Relaxed structures from a DFT study of 3C-SiC (F-43m) with N on 3.7% of the C sites (1.8×10²¹ cm⁻³); periodic array of neutral dopants, at the undoped r2SCAN lattice

They can include metastable forms, forms that only their symmetry keeps from distorting, and reference structures, such as a clean host or a free molecule. Many lattices were held, and may come from another functional.

A doped cell (Si27C26N), relaxed in r2SCAN on the undoped crystal's lattice:
{"group": "F-43m", "cell": {"a": 13.07}, "sites": [["C", "16e", 0.0833, 0.0833, 0.4167], ["C", "16e", 0.0834, 0.0834, 0.0834], ["C", "24g", 0.0834, 0.25, 0.25], ["C", "48h", 0.084, 0.084, 0.7496], ["N", "4d", 0.25, 0.25, 0.75], ["Si", "4b", 0, 0, 0.5], ["Si", "16e", 0.1654, 0.1654, 0.8346], ["Si", "16e", 0.1667, 0.1667, 0.1667], ["Si", "24f", 0, 0, 0.1662], ["Si", "48h", 0.0005, 0.1667, 0.3333]]}
